Relaxed structures: GeSi3

Films of GeSi3 with (001) faces were cut to different thicknesses. Hydrogen caps every broken bond. The in-plane lattice was held at the bulk's, and all atoms relaxed.

GeSi3 (Pmmn), relaxed in LDA (GPAW):
{"group": "Pmmn", "origin": 2, "cell": {"a": 3.865, "b": 7.727, "c": 5.445}, "sites": [["Ge", "2a", 0.25, 0.25, 0.6223], ["Si", "2b", 0.25, 0.75, 0.633], ["Si", "4e", 0.25, 0.5017, 0.8778]]}

The (001) surface of GeSi3 (Pmmn), 5.5 Å film, hydrogen-capped, relaxed in HSE06 (our DFT code):
16
Lattice="3.8883 0 0 0 7.7746 0 0 0 18.9562" pbc="T T F"
H 0.771 3.887 6.482
H 3.118 3.887 6.482
H 0.802 0 6.56
H 3.086 0 6.56
Ge 1.944 3.887 7.438
Si 1.944 0 7.482
Si 1.944 1.933 8.808
Si 1.944 5.842 8.808
Si 0 1.955 10.149
Si 0 5.82 10.149
Ge 0 0 11.518
Si 0 3.887 11.474
H 1.142 3.887 12.396
H 2.746 3.887 12.396
H 1.174 0 12.474
H 2.715 0 12.474

The (001) surface of GeSi3 (Pmmn), 5.5 Å film, hydrogen-capped, relaxed in PBEsol (our DFT code):
16
Lattice="3.8839 0 0 0 7.7662 0 0 0 18.9562" pbc="T T F"
H 0.745 3.883 6.494
H 3.139 3.883 6.494
H 0.781 0 6.562
H 3.103 0 6.562
Ge 1.942 3.883 7.446
Si 1.942 0 7.488
Si 1.942 1.931 8.809
Si 1.942 5.835 8.809
Si 0 1.952 10.147
Si 0 5.814 10.147
Ge 0 0 11.51
Si 0 3.883 11.468
H 1.161 3.883 12.395
H 2.723 3.883 12.395
H 1.197 0 12.462
H 2.687 0 12.462

The (001) surface of GeSi3 (Pmmn), 5.5 Å film, hydrogen-capped, relaxed in r2SCAN (our DFT code):
16
Lattice="3.8883 0 0 0 7.7749 0 0 0 18.9562" pbc="T T F"
H 0.769 3.887 6.494
H 3.119 3.887 6.494
H 0.802 0 6.561
H 3.086 0 6.561
Ge 1.944 3.887 7.444
Si 1.944 0 7.483
Si 1.944 1.933 8.807
Si 1.944 5.842 8.807
Si 0 1.954 10.149
Si 0 5.82 10.149
Ge 0 0 11.512
Si 0 3.887 11.473
H 1.142 3.887 12.395
H 2.746 3.887 12.395
H 1.175 0 12.462
H 2.713 0 12.462

The (001) surface of GeSi3 (Pmmn), 10.9 Å film, hydrogen-capped, relaxed in HSE06 (our DFT code):
24
Lattice="3.8883 0 0 0 7.7746 0 0 0 24.4292" pbc="T T F"
H 0.77 3.887 6.479
H 3.118 3.887 6.479
H 0.802 0 6.554
H 3.086 0 6.554
Ge 1.944 3.887 7.435
Si 1.944 0 7.477
Si 1.944 1.931 8.806
Si 1.944 5.844 8.806
Si 0 1.955 10.147
Si 0 5.82 10.147
Ge 0 0 11.548
Si 0 3.887 11.485
Si 1.944 0 12.945
Ge 1.944 3.887 12.881
Si 1.944 1.933 14.283
Si 1.944 5.842 14.283
Si 0 1.956 15.624
Si 0 5.818 15.624
Ge 0 0 16.994
Si 0 3.887 16.952
H 1.142 3.887 17.875
H 2.746 3.887 17.875
H 1.174 0 17.95
H 2.714 0 17.95

The (001) surface of GeSi3 (Pmmn), 10.9 Å film, hydrogen-capped, relaxed in PBEsol (our DFT code):
24
Lattice="3.8839 0 0 0 7.7662 0 0 0 24.4292" pbc="T T F"
H 0.744 3.883 6.499
H 3.14 3.883 6.499
H 0.781 0 6.563
H 3.103 0 6.563
Si 1.942 0 7.49
Ge 1.942 3.883 7.451
Si 1.942 1.929 8.815
Si 1.942 5.837 8.815
Si 0 1.952 10.153
Si 0 5.815 10.153
Si 0 3.883 11.487
Ge 0 0 11.55
Si 1.942 0 12.943
Ge 1.942 3.883 12.879
Si 1.942 1.931 14.277
Si 1.942 5.835 14.277
Si 0 1.954 15.614
Si 0 5.812 15.614
Si 0 3.883 16.94
Ge 0 0 16.979
H 1.198 0 17.931
H 2.686 0 17.931
H 1.161 3.883 17.867
H 2.723 3.883 17.867

The (001) surface of GeSi3 (Pmmn), 10.9 Å film, hydrogen-capped, relaxed in r2SCAN (our DFT code):
24
Lattice="3.8883 0 0 0 7.7749 0 0 0 24.4292" pbc="T T F"
H 0.768 3.887 6.492
H 3.12 3.887 6.492
H 0.802 0 6.556
H 3.086 0 6.556
Ge 1.944 3.887 7.443
Si 1.944 0 7.478
Si 1.944 1.931 8.806
Si 1.944 5.844 8.806
Si 0 1.954 10.148
Si 0 5.821 10.148
Ge 0 0 11.548
Si 0 3.887 11.487
Si 1.944 0 12.942
Ge 1.944 3.887 12.882
Si 1.944 1.933 14.281
Si 1.944 5.841 14.281
Si 0 1.956 15.623
Si 0 5.819 15.623
Ge 0 0 16.986
Si 0 3.887 16.951
H 1.176 0 17.937
H 2.712 0 17.937
H 1.142 3.887 17.873
H 2.746 3.887 17.873

The (001) surface of GeSi3 (Pmmn), 16.4 Å film, hydrogen-capped, relaxed in HSE06 (our DFT code):
32
Lattice="3.8883 0 0 0 7.7746 0 0 0 29.9023" pbc="T T F"
H 0.802 0 6.55
H 3.086 0 6.55
H 0.77 3.887 6.474
H 3.118 3.887 6.474
Ge 1.944 3.887 7.43
Si 1.944 0 7.473
Si 1.944 1.931 8.801
Si 1.944 5.843 8.801
Si 0 1.955 10.142
Si 0 5.819 10.142
Ge 0 0 11.542
Si 0 3.887 11.481
Si 1.944 0 12.94
Ge 1.944 3.887 12.879
Si 1.944 1.931 14.281
Si 1.944 5.844 14.281
Si 0 1.956 15.622
Si 0 5.818 15.622
Ge 0 0 17.023
Si 0 3.887 16.963
Si 1.944 0 18.421
Ge 1.944 3.887 18.36
Si 1.944 1.932 19.76
Si 1.944 5.843 19.76
Si 0 1.956 21.102
Si 0 5.819 21.102
Si 0 3.887 22.43
Ge 0 0 22.472
H 1.174 0 23.428
H 2.714 0 23.428
H 1.142 3.887 23.352
H 2.746 3.887 23.352

The (001) surface of GeSi3 (Pmmn), 16.4 Å film, hydrogen-capped, relaxed in PBEsol (our DFT code):
32
Lattice="3.8839 0 0 0 7.7662 0 0 0 29.9023" pbc="T T F"
H 0.744 3.883 6.501
H 3.14 3.883 6.501
H 0.781 0 6.566
H 3.103 0 6.566
Si 1.942 0 7.493
Ge 1.942 3.883 7.452
Si 1.942 1.93 8.818
Si 1.942 5.836 8.818
Si 0 1.952 10.155
Si 0 5.814 10.155
Si 0 3.883 11.491
Ge 0 0 11.552
Si 1.942 0 12.945
Ge 1.942 3.883 12.885
Si 1.942 1.929 14.282
Si 1.942 5.837 14.282
Si 0 1.954 15.62
Si 0 5.812 15.62
Ge 0 0 17.017
Si 0 3.883 16.958
Si 1.942 0 18.412
Ge 1.942 3.883 18.351
Si 1.942 1.931 19.747
Si 1.942 5.836 19.747
Si 0 1.953 21.085
Si 0 5.813 21.085
Ge 0 0 22.45
Si 0 3.883 22.41
H 1.161 3.883 23.337
H 2.723 3.883 23.337
H 1.198 0 23.402
H 2.686 0 23.402

The (001) surface of GeSi3 (Pmmn), 16.4 Å film, hydrogen-capped, relaxed in r2SCAN (our DFT code):
32
Lattice="3.8883 0 0 0 7.7749 0 0 0 29.9023" pbc="T T F"
H 0.768 3.887 6.488
H 3.12 3.887 6.488
H 0.802 0 6.552
H 3.086 0 6.552
Ge 1.944 3.887 7.439
Si 1.944 0 7.475
Si 1.944 1.931 8.802
Si 1.944 5.843 8.802
Si 0 1.955 10.145
Si 0 5.82 10.145
Ge 0 0 11.543
Si 0 3.887 11.485
Si 1.944 0 12.938
Ge 1.944 3.887 12.881
Si 1.944 1.931 14.28
Si 1.944 5.843 14.28
Si 0 1.956 15.622
Si 0 5.819 15.622
Ge 0 0 17.021
Si 0 3.887 16.965
Si 1.944 0 18.417
Ge 1.944 3.887 18.359
Si 1.944 1.933 19.758
Si 1.944 5.842 19.758
Si 0 1.956 21.1
Si 0 5.819 21.1
Si 0 3.887 22.428
Ge 0 0 22.464
H 1.142 3.887 23.35
H 2.746 3.887 23.35
H 1.176 0 23.415
H 2.712 0 23.415

The (001) surface of GeSi3 (Pmmn), 21.9 Å film, hydrogen-capped, relaxed in HSE06 (our DFT code):
40
Lattice="3.8883 0 0 0 7.7746 0 0 0 35.3754" pbc="T T F"
H 0.802 0 6.545
H 3.086 0 6.545
H 0.77 3.887 6.469
H 3.118 3.887 6.469
Ge 1.944 3.887 7.425
Si 1.944 0 7.467
Si 1.944 1.931 8.796
Si 1.944 5.843 8.796
Si 0 1.955 10.137
Si 0 5.819 10.137
Ge 0 0 11.538
Si 0 3.887 11.476
Si 1.944 0 12.935
Ge 1.944 3.887 12.874
Si 1.944 1.931 14.276
Si 1.944 5.843 14.276
Si 0 1.957 15.617
Si 0 5.818 15.617
Ge 0 0 17.018
Si 0 3.887 16.959
Si 1.944 0 18.416
Ge 1.944 3.887 18.358
Si 1.944 1.93 19.758
Si 1.944 5.844 19.758
Si 0 1.956 21.099
Si 0 5.819 21.099
Si 0 3.887 22.44
Ge 0 0 22.501
Ge 1.944 3.887 23.838
Si 1.944 0 23.899
Si 1.944 1.932 25.238
Si 1.944 5.842 25.238
Si 0 1.956 26.58
Si 0 5.819 26.58
Si 0 3.887 27.908
Ge 0 0 27.95
H 1.142 3.887 28.831
H 2.746 3.887 28.831
H 1.174 0 28.906
H 2.714 0 28.906

The (001) surface of GeSi3 (Pmmn), 21.9 Å film, hydrogen-capped, relaxed in PBEsol (our DFT code):
40
Lattice="3.8839 0 0 0 7.7662 0 0 0 35.3754" pbc="T T F"
H 0.743 3.883 6.502
H 3.14 3.883 6.502
H 0.781 0 6.567
H 3.103 0 6.567
Si 1.942 0 7.494
Ge 1.942 3.883 7.454
Si 1.942 1.93 8.82
Si 1.942 5.836 8.82
Si 0 1.952 10.157
Si 0 5.814 10.157
Si 0 3.883 11.492
Ge 0 0 11.554
Si 1.942 0 12.947
Ge 1.942 3.883 12.887
Si 1.942 1.93 14.285
Si 1.942 5.836 14.285
Si 0 1.954 15.622
Si 0 5.812 15.622
Ge 0 0 17.019
Si 0 3.883 16.962
Si 1.942 0 18.414
Ge 1.942 3.883 18.356
Si 1.942 1.929 19.753
Si 1.942 5.837 19.753
Si 0 1.953 21.091
Si 0 5.813 21.091
Si 0 3.883 22.428
Ge 0 0 22.489
Ge 1.942 3.883 23.821
Si 1.942 0 23.883
Si 1.942 1.931 25.218
Si 1.942 5.835 25.218
Si 0 1.953 26.556
Si 0 5.813 26.556
Ge 0 0 27.921
Si 0 3.883 27.881
H 1.161 3.883 28.808
H 2.723 3.883 28.808
H 1.198 0 28.873
H 2.685 0 28.873

The (001) surface of GeSi3 (Pmmn), 21.9 Å film, hydrogen-capped, relaxed in r2SCAN (our DFT code):
40
Lattice="3.8883 0 0 0 7.7749 0 0 0 35.3754" pbc="T T F"
H 0.802 0 6.548
H 3.086 0 6.548
H 0.768 3.887 6.483
H 3.12 3.887 6.483
Ge 1.944 3.887 7.434
Si 1.944 0 7.47
Si 1.944 1.931 8.798
Si 1.944 5.843 8.798
Si 0 1.955 10.14
Si 0 5.82 10.14
Ge 0 0 11.539
Si 0 3.887 11.481
Si 1.944 0 12.934
Ge 1.944 3.887 12.877
Si 1.944 1.932 14.276
Si 1.944 5.843 14.276
Si 0 1.957 15.619
Si 0 5.818 15.619
Ge 0 0 17.017
Si 0 3.887 16.962
Si 1.944 0 18.413
Ge 1.944 3.887 18.359
Si 1.944 1.931 19.757
Si 1.944 5.844 19.757
Si 0 1.956 21.099
Si 0 5.819 21.099
Si 0 3.887 22.441
Ge 0 0 22.499
Ge 1.944 3.887 23.836
Si 1.944 0 23.895
Si 1.944 1.933 25.235
Si 1.944 5.842 25.235
Si 0 1.956 26.577
Si 0 5.819 26.577
Ge 0 0 27.941
Si 0 3.887 27.905
H 1.142 3.887 28.827
H 2.746 3.887 28.827
H 1.176 0 28.892
H 2.712 0 28.892
